Relaxed structures: La2Cu3ZnAl4

One point defect at a time was put into La2Cu3ZnAl4: Cu-on-Al antisite (site 1 of 3); Al vacancy (site 2 of 3); Zn-on-Cu antisite (4-fold site). The perfect cell has 30 atoms. Its lattice was held, and the atoms relaxed.

A neutral Cu-on-Al antisite (site 1 of 3) in La2Cu3ZnAl4 (P-4m2), 30-atom cell, relaxed in r2SCAN:
{"group": "C222", "cell": {"a": 6.075, "b": 18.224, "c": 10.29}, "sites": [["Al", "2c", 0, 0.5, 0.5], ["Al", "4h", 0, 0.1701, 0.5], ["Al", "4h", 0, 0.3276, 0.5], ["Al", "4k", 0.25, 0.25, 0.8777], ["Al", "8l", 0.2481, 0.419, 0.1372], ["Cu", "2b", 0, 0.5, 0], ["Cu", "2d", 0, 0, 0.5], ["Cu", "4g", 0, 0.1605, 0], ["Cu", "4k", 0.25, 0.25, 0.6351], ["Cu", "8l", 0.2477, 0.4147, 0.3794], ["La", "4k", 0.25, 0.25, 0.2398], ["La", "8l", 0.2471, 0.0838, 0.7447], ["Zn", "2a", 0, 0, 0], ["Zn", "4g", 0, 0.3402, 0]]}

A neutral Cu-on-Al antisite (site 1 of 3) in La2Cu3ZnAl4 (P-4m2), 30-atom cell, relaxed in PBEsol:
{"group": "C222", "cell": {"a": 6.039, "b": 18.116, "c": 10.155}, "sites": [["Al", "2c", 0, 0.5, 0.5], ["Al", "4h", 0, 0.1702, 0.5], ["Al", "4h", 0, 0.3277, 0.5], ["Al", "4k", 0.25, 0.25, 0.8778], ["Al", "8l", 0.2472, 0.4195, 0.1392], ["Cu", "2b", 0, 0.5, 0], ["Cu", "2d", 0, 0, 0.5], ["Cu", "4g", 0, 0.1596, 0], ["Cu", "4k", 0.25, 0.25, 0.6358], ["Cu", "8l", 0.2482, 0.4147, 0.38], ["La", "4k", 0.25, 0.25, 0.2386], ["La", "8l", 0.2461, 0.0838, 0.7442], ["Zn", "2a", 0, 0, 0], ["Zn", "4g", 0, 0.3409, 0]]}

A neutral Al vacancy (site 2 of 3) in La2Cu3ZnAl4 (P-4m2), 30-atom cell, relaxed in r2SCAN:
{"group": "C222", "cell": {"a": 6.075, "b": 18.224, "c": 10.29}, "sites": [["Al", "2c", 0, 0.5, 0.5], ["Al", "4h", 0, 0.1736, 0.5], ["Al", "4h", 0, 0.3262, 0.5], ["Al", "4k", 0.25, 0.25, 0.1187], ["Al", "8l", 0.2489, 0.4196, 0.8612], ["Cu", "2a", 0, 0, 0], ["Cu", "4g", 0, 0.3417, 0], ["Cu", "4k", 0.25, 0.25, 0.3615], ["Cu", "8l", 0.2483, 0.4137, 0.6182], ["La", "4k", 0.25, 0.25, 0.7621], ["La", "8l", 0.2471, 0.0832, 0.2586], ["Zn", "2b", 0, 0.5, 0], ["Zn", "4g", 0, 0.1578, 0]]}

A neutral Al vacancy (site 2 of 3) in La2Cu3ZnAl4 (P-4m2), 30-atom cell, relaxed in PBEsol:
{"group": "C222", "cell": {"a": 6.039, "b": 18.116, "c": 10.155}, "sites": [["Al", "2c", 0, 0.5, 0.5], ["Al", "4h", 0, 0.1739, 0.5], ["Al", "4h", 0, 0.3271, 0.5], ["Al", "4k", 0.25, 0.25, 0.1185], ["Al", "8l", 0.2489, 0.4202, 0.8584], ["Cu", "2a", 0, 0, 0], ["Cu", "4g", 0, 0.3425, 0], ["Cu", "4k", 0.25, 0.25, 0.361], ["Cu", "8l", 0.2462, 0.0849, 0.6158], ["La", "4k", 0.25, 0.25, 0.7629], ["La", "8l", 0.2476, 0.0834, 0.2589], ["Zn", "2b", 0, 0.5, 0], ["Zn", "4g", 0, 0.1566, 0]]}

A neutral Zn-on-Cu antisite (4-fold site) in La2Cu3ZnAl4 (P-4m2), 30-atom cell, relaxed in r2SCAN:
{"group": "C222", "cell": {"a": 6.075, "b": 18.224, "c": 10.29}, "sites": [["Al", "2c", 0, 0.5, 0.5], ["Al", "2d", 0, 0, 0.5], ["Al", "4h", 0, 0.1673, 0.5], ["Al", "4h", 0, 0.3327, 0.5], ["Al", "4k", 0.25, 0.25, 0.132], ["Al", "8l", 0.2428, 0.4147, 0.864], ["Cu", "4g", 0, 0.3333, 0], ["Cu", "4k", 0.25, 0.25, 0.3727], ["Cu", "8l", 0.2497, 0.4164, 0.625], ["La", "4k", 0.25, 0.25, 0.7527], ["La", "8l", 0.2477, 0.0831, 0.249], ["Zn", "2a", 0, 0, 0], ["Zn", "2b", 0, 0.5, 0], ["Zn", "4g", 0, 0.1664, 0]]}

A neutral Zn-on-Cu antisite (4-fold site) in La2Cu3ZnAl4 (P-4m2), 30-atom cell, relaxed in PBEsol:
{"group": "C222", "cell": {"a": 6.039, "b": 18.116, "c": 10.155}, "sites": [["Al", "2c", 0, 0.5, 0.5], ["Al", "2d", 0, 0, 0.5], ["Al", "4h", 0, 0.1674, 0.5], ["Al", "4h", 0, 0.3327, 0.5], ["Al", "4k", 0.25, 0.25, 0.1328], ["Al", "8l", 0.2427, 0.4148, 0.8629], ["Cu", "4g", 0, 0.3333, 0], ["Cu", "4k", 0.25, 0.25, 0.3727], ["Cu", "8l", 0.2498, 0.4164, 0.6245], ["La", "4k", 0.25, 0.25, 0.7531], ["La", "8l", 0.2476, 0.0832, 0.2489], ["Zn", "2a", 0, 0, 0], ["Zn", "2b", 0, 0.5, 0], ["Zn", "4g", 0, 0.1662, 0]]}
